HgSbOSe (C2)

HgSbOSe was derived from HgBiOS (C2) by replacing S by Se, then replacing Bi by Sb.

Method
PBEsol: plane-wave DFT (our DFT code), gave the structure
HSE06: hybrid DFT (VASP), at the PBEsol geometry
r2SCAN: meta-GGA DFT (our DFT code), relaxed for itself

Computing times, on virtual CPUs of a shared AMD EPYC server
Method | k-points | One run
PBEsol (our DFT code) | 7×7×2 | 46 s on 1 CPU
r2SCAN (our DFT code) | 7×7×2 | 42 s on 1 CPU
TM (VASP) | 7×7×2 | not given
r2SCAN0 (VASP) | 4×4×1 | not given
HSE06 (VASP) | 4×4×1 | not given
One run is the wall time to compute the 8-atom cell from scratch, at fixed geometry with those k-points, plus any analysis of its bands, orbitals and charges, which differs between methods.

A machine-learned potential finds that this structure, once disturbed, distorts and gains at least 10 meV per atom. Spin-orbit coupling is left out of the properties listed below, though the crystal holds Hg and Sb. A review of the runs doubts the band gap and volume per atom from r2SCAN (our DFT code), as this method may have relaxed the cell to another structure than the given one.

Structure
The crystal is monoclinic (C2). Its primitive cell in fractional coordinates:
a, b, c = 3.849, 3.849, 11.645 Å; α, β, γ = 98.76°, 98.76°, 90.48°
O 0.7359 0.2641 0
O 0.2165 0.7835 0
Se 0.6094 0.6921 0.7485
Se 0.3079 0.3906 0.2515
Hg 0.9627 0.2615 0.4112
Hg 0.7385 0.0373 0.5888
Sb 0.1492 0.1724 0.8917
Sb 0.8276 0.8508 0.1083

Sb has 4 O at 2.09 to 2.49 Å.

Properties
Property | Method and value
Band gap (eV) | PBEsol gives 0.72, HSE06 gives 1.37, r2SCAN gives 1.52
Formation energy (eV/atom) | PBEsol gives −0.593, r2SCAN gives −0.621
Volume per atom (Å³) | PBEsol gives 21.06, r2SCAN gives 23.26
Harmonic-mean electron mass (m_e) | PBEsol gives 0.318, r2SCAN gives 0.605
Harmonic-mean hole mass (m_e) | PBEsol gives 0.67, r2SCAN gives 0.73
Long-wavelength refractive index | r2SCAN gives 2.91

In PBEsol the gap is indirect; the valence edge is mainly Se p and O p. In VASP, PBEsol gives a band gap of 0.63 eV. r2SCAN0 typically makes a semiconductor's gap 0.7 eV too wide. The hybrid r2SCAN0 in the program VASP disagrees on the band gap, giving 2.16 eV.

Stability
At 0 K, PBEsol finds almost no stiffness against one strain. The machine-learned potential MACE-MPA-0 relaxes the crystal into a higher symmetry, or very nearly so.